Relaxed structures: ZrTiN2

Films of ZrTiN2 with (10-10) faces were cut to different thicknesses. Each has the bulk's composition, and bare surfaces. Indices refer to the conventional cell of the ordered crystal (P-3m1). On the cubic axes of the simpler crystal in which Ti and Zr aren't told apart, (10-10) is of the type {211}. The in-plane lattice was held at the bulk's, and all atoms relaxed.

ZrTiN2 (P-3m1), relaxed in r2SCAN:
{"group": "P-3m1", "cell": {"a": 3.124, "c": 15.3}, "sites": [["N", "2c", 0, 0, 0.2327], ["N", "2d", "1/3", "2/3", 0.4106], ["N", "2d", "1/3", "2/3", 0.9225], ["Ti", "1a", 0, 0, 0], ["Ti", "2d", "1/3", "2/3", 0.1553], ["Zr", "1b", 0, 0, 0.5], ["Zr", "2d", "1/3", "2/3", 0.6781]]}

ZrTiN2 (P-3m1), relaxed in PBEsol:
{"group": "P-3m1", "cell": {"a": 3.102, "c": 15.19}, "sites": [["N", "2c", 0, 0, 0.2322], ["N", "2d", "1/3", "2/3", 0.4105], ["N", "2d", "1/3", "2/3", 0.9226], ["Ti", "1a", 0, 0, 0], ["Ti", "2d", "1/3", "2/3", 0.1552], ["Zr", "1b", 0, 0, 0.5], ["Zr", "2d", "1/3", "2/3", 0.6782]]}

The (10-10) surface of ZrTiN2 (P-3m1), 3.6 Å film, relaxed in r2SCAN:
16
Lattice="3.1244 0 0 0 15.3 0 0 0 15.6866" pbc="T T F"
N 1.562 3.958 5.938
Zr 0 5.292 6.205
Ti 1.562 0.384 6.945
Zr 1.562 8.706 6.868
N 1.562 6.612 7.278
N 0 1.474 7.48
N 1.562 10.953 7.533
Ti 1.562 3.216 7.631
Ti 0 12.084 8.056
N 0 4.347 8.153
N 1.562 13.826 8.207
N 0 8.688 8.408
Ti 0 14.916 8.742
Zr 0 6.594 8.819
Zr 1.562 10.008 9.481
N 0 11.342 9.748

The (10-10) surface of ZrTiN2 (P-3m1), 3.6 Å film, relaxed in PBEsol:
16
Lattice="3.1022 0 0 0 15.1896 0 0 0 15.6866" pbc="T T F"
N 1.551 3.834 6.013
Zr 0 5.186 6.262
Ti 1.551 0.395 6.939
Zr 1.551 8.656 6.886
N 1.551 6.541 7.269
N 1.551 10.868 7.471
N 0 1.442 7.584
Ti 1.551 3.147 7.726
Ti 0 12.042 7.96
N 1.551 13.748 8.103
N 0 4.322 8.215
N 0 8.648 8.418
Ti 0 14.795 8.748
Zr 0 6.533 8.8
Zr 1.551 10.004 9.424
N 0 11.356 9.673

The (10-10) surface of ZrTiN2 (P-3m1), 6.3 Å film, relaxed in r2SCAN:
28
Lattice="3.1244 0 0 0 15.3 0 0 0 18.3731" pbc="T T F"
Zr 1.562 7.661 6.518
N 1.562 3.635 6.712
Ti 1.562 0.009 6.835
N 1.562 11.834 6.779
Zr 0 4.794 7.218
N 0 8.951 7.314
N 0 1.139 7.438
Ti 0 12.73 7.413
Ti 1.562 2.388 8.23
N 1.562 6.335 8.208
Zr 1.562 10.271 8.192
N 1.562 14.096 8.357
Ti 0 0 9.187
N 0 3.67 9.153
Zr 0 7.65 9.187
N 0 11.63 9.22
N 1.562 1.204 10.016
Ti 1.562 12.912 10.143
Zr 1.562 5.029 10.181
N 1.562 8.965 10.165
N 0 14.161 10.935
Ti 0 2.57 10.961
N 0 6.349 11.059
Zr 0 10.506 11.156
Ti 1.562 15.291 11.538
N 1.562 3.466 11.594
N 1.562 11.665 11.661
Zr 1.562 7.639 11.855

The (10-10) surface of ZrTiN2 (P-3m1), 6.3 Å film, relaxed in PBEsol:
28
Lattice="3.1022 0 0 0 15.1896 0 0 0 18.3731" pbc="T T F"
Zr 1.551 7.6 6.542
N 1.551 3.595 6.702
N 1.551 11.747 6.798
Ti 1.551 0.01 6.851
Zr 0 4.746 7.247
N 0 8.879 7.304
N 0 1.129 7.427
Ti 0 12.623 7.471
Ti 1.551 2.358 8.236
N 1.551 6.281 8.207
Zr 1.551 10.178 8.216
N 1.551 13.989 8.365
N 0 3.641 9.144
Ti 0 0 9.187
Zr 0 7.595 9.187
N 0 11.549 9.229
N 1.551 1.201 10.009
Ti 1.551 12.831 10.137
Zr 1.551 5.011 10.158
N 1.551 8.909 10.166
Ti 0 2.566 10.902
N 0 14.061 10.946
N 0 6.311 11.069
Zr 0 10.444 11.126
Ti 1.551 15.18 11.522
N 1.551 3.443 11.575
N 1.551 11.595 11.671
Zr 1.551 7.59 11.831

The (10-10) surface of ZrTiN2 (P-3m1), 9.0 Å film, relaxed in r2SCAN:
40
Lattice="3.1244 0 0 0 15.3 0 0 0 21.0597" pbc="T T F"
Zr 1.562 7.629 6.463
N 1.562 3.59 6.701
N 1.562 11.869 6.733
Ti 1.562 0.044 6.947
Zr 0 4.794 7.136
N 0 8.918 7.269
Ti 0 12.757 7.383
N 0 1.132 7.523
N 1.562 6.311 8.147
Zr 1.562 10.282 8.09
Ti 1.562 2.453 8.276
N 1.562 14.111 8.409
N 0 3.682 9.141
Zr 0 7.613 9.171
N 0 11.641 9.187
Ti 0 0.016 9.344
Zr 1.562 5.007 10.031
N 1.562 9.026 10.02
N 1.562 1.28 10.096
Ti 1.562 12.923 10.061
Ti 0 2.377 10.999
N 0 6.274 11.04
Zr 0 10.293 11.029
N 0 14.02 10.964
Ti 1.562 15.284 11.716
N 1.562 3.659 11.873
Zr 1.562 7.687 11.888
N 1.562 11.618 11.919
N 0 1.189 12.65
Ti 0 12.847 12.784
N 0 8.989 12.913
Zr 0 5.018 12.97
N 1.562 14.168 13.536
Ti 1.562 2.543 13.676
N 1.562 6.382 13.791
Zr 1.562 10.506 13.923
Ti 0 15.256 14.113
N 0 3.43 14.327
N 0 11.71 14.358
Zr 0 7.671 14.596

The (10-10) surface of ZrTiN2 (P-3m1), 9.0 Å film, relaxed in PBEsol:
40
Lattice="3.1022 0 0 0 15.1896 0 0 0 21.0597" pbc="T T F"
Zr 1.551 7.58 6.485
N 1.551 3.545 6.715
N 1.551 11.787 6.762
Ti 1.551 0.046 6.965
Zr 0 4.753 7.185
N 0 8.852 7.275
Ti 0 12.661 7.445
N 0 1.118 7.529
Zr 1.551 10.199 8.124
N 1.551 6.256 8.157
Ti 1.551 2.435 8.303
N 1.551 14.005 8.425
N 0 3.642 9.14
Zr 0 7.554 9.162
N 0 11.553 9.199
Ti 0 0.01 9.346
Zr 1.551 4.975 10.027
N 1.551 8.943 10.027
N 1.551 1.264 10.096
Ti 1.551 12.817 10.076
Ti 0 2.372 10.984
N 0 6.247 11.033
Zr 0 10.215 11.033
N 0 13.926 10.964
Ti 1.551 15.18 11.714
N 1.551 3.637 11.86
Zr 1.551 7.636 11.897
N 1.551 11.547 11.919
N 0 1.184 12.635
Ti 0 12.754 12.756
Zr 0 4.99 12.936
N 0 8.934 12.902
N 1.551 14.072 13.531
Ti 1.551 2.528 13.615
N 1.551 6.338 13.785
Zr 1.551 10.436 13.875
Ti 0 15.143 14.095
N 0 3.402 14.298
N 0 11.645 14.345
Zr 0 7.61 14.575
